Computed properties of LaPSe (P21/m)

This crystal was derived from YPSe (P21/m) by replacing Y by La.

The geometry is from r2SCAN (VASP, 450 eV cutoff) under symmetry constraints. Single-point runs followed with the hybrid HSE06 (VASP). Values from PBEsol (VASP) and the machine-learned potential PET-OMAD-S follow a separate relaxation.

Computing times, on virtual CPUs of a shared AMD EPYC server
Method | k-points | One run
r2SCAN (VASP) | 11×11×5 | 5.3 min on 6 CPUs
PBEsol (VASP) | 11×11×5 | 3.1 min on 2 CPUs
OFR2 (VASP) | 11×11×5 | 10 min on 1 CPU
HSE06 (VASP) | 10×10×6 | 86 min on 16 CPUs
PET-OMAD-S | n/a | under 1 s on 1 CPU
One run is the wall time to compute the 6-atom cell from scratch, at fixed geometry with those k-points, plus any analysis of its bands, orbitals and charges, which differs between methods. HSE06 (VASP) takes its exact exchange from every second k-point along each axis.

The formation energy's elemental references include orthorhombic P.

The crystal is monoclinic (P21/m). Its primitive cell in POSCAR format:
LaPSe
1.0
4.1918 0 -0.0206
0 3.9315 0
-0.3033 0 8.9706
P Se La
2 2 2
Direct
0.6624 0.75 0.0105
0.3376 0.25 0.9895
0.2592 0.75 0.6291
0.7408 0.25 0.3709
0.2288 0.75 0.2736
0.7712 0.25 0.7264

Property | r2SCAN | HSE06 | PBEsol | PET-OMAD-S
Band gap (eV) | 0.00 | 0.16 | 0.00 | n/a
Formation energy (eV/atom) | −1.712 | n/a | −1.514 | −1.394
Volume per atom (Å³) | 24.64 | n/a | 23.54 | 24.05
Bulk modulus (GPa) | n/a | n/a | 75 | 53
Shear modulus (GPa) | n/a | n/a | 42 | 25
Debye temperature from elasticity (K) | n/a | n/a | 309 | 241
Highest TO phonon at Γ (cm⁻¹) | 343 | n/a | 335 | 332

It has no band gap in r2SCAN. r2SCAN in the program GPAW has no result, as it didn't converge within the allowed steps. PBEsol in the program GPAW has no result, as it didn't converge within the allowed steps.

At 0 K, r2SCAN finds no imaginary vibration at the zone centre.